Relaxed structures: Al2O3

The outermost plane of Al on both faces of a (0001) film of Al2O3 was replaced by Sc, Ga or In. The film has 20 atoms in its cell. They relaxed, at the in-plane lattice that an earlier step gave it.

A (0001) film of Al2O3, about 9 Å thick, with In for the outermost Al, relaxed in PBEsol (VASP):
20
Lattice="4.7799 0 0 -2.39 4.1395 0 0 0 19.6817" pbc="T T F"
In 0 2.76 6.113
O 3.31 0.292 6.526
O 0.988 1.127 6.526
O 2.872 2.72 6.526
Al 0 0 7.494
Al 2.39 1.38 7.738
O -0.733 1.297 8.738
O 1.633 2.856 8.738
O -0.9 4.126 8.738
Al 0 2.76 9.607
Al 0 0 10.074
O 0.733 1.463 10.944
O -1.49 2.774 10.944
O 0.757 4.043 10.944
Al 2.39 1.38 11.943
Al 0 2.76 12.188
O 1.908 0.04 13.156
O 3.792 1.632 13.156
O 1.47 2.467 13.156
In 0 0 13.569
